Relaxed structures: Al3NPAs

In Al3NPAs, every Al atom was replaced by B, Ga or In. Each began in the structure of Al3NPAs, and the atoms and the lattice relaxed within its symmetry.

In3NPAs (P3m1), relaxed in PBEsol (Quantum ESPRESSO):
{"group": "P3m1", "cell": {"a": 3.977, "c": 9.936}, "sites": [["As", "1c", "2/3", "1/3", 0.4097], ["In", "1a", 0, 0, 0.2951], ["In", "1b", "1/3", "2/3", 0.0254], ["In", "1c", "2/3", "1/3", 0.6726], ["N", "1a", 0, 0, 0.0788], ["P", "1b", "1/3", "2/3", 0.7684]]}
